Crystal record: Mg4In3 (Immm)

The starting structure is a calculated one from the Alexandria database (agm003289858).

How was it computed?
Structure relaxed by r2SCAN in the program VASP. Relaxed separately: the machine-learned potential MACE-MPA-0.

Computing times, on virtual CPUs of a shared Intel Xeon server
Method | k-points | One run
r2SCAN (VASP) | 11×11×11 | 3.6 min on 6 CPUs
MGGAC (VASP) | 11×11×11 | 3.9 min on 6 CPUs
MACE-MPA-0 | n/a | under 1 s on 1 CPU
One run is the wall time to compute the 7-atom cell from scratch, at fixed geometry with those k-points, plus any analysis of its bands, orbitals and charges, which differs between methods.

The density of states is a broadened average over interpolated bands, and can be 20% or more from the value at the Fermi level itself.

Where are the atoms?
data_Mg4In3
_symmetry_space_group_name_H-M 'Immm'
_symmetry_Int_Tables_number 71
_cell_length_a 3.273
_cell_length_b 4.357
_cell_length_c 22.163
_cell_angle_alpha 90
_cell_angle_beta 90
_cell_angle_gamma 90
loop_
_atom_site_label
_atom_site_fract_x
_atom_site_fract_y
_atom_site_fract_z
Mg1 0 0 0.2872
Mg2 0 0 0.4288
In1 0 0 0
In2 0 0 0.1463

What is known of its stability?
At 0 K, MACE-MPA-0 finds no imaginary vibration in a supercell of 56 atoms.

What does the calculation predict?
Method | Formation energy (eV/atom) | Volume per atom (Å³) | Bulk modulus (GPa) | Density of states at E_F (states/eV per atom)
r2SCAN | −0.122 | 22.57 | n/a | 0.37
MACE-MPA-0 | −0.082 | 23.49 | 37 | n/a

It has no band gap in r2SCAN.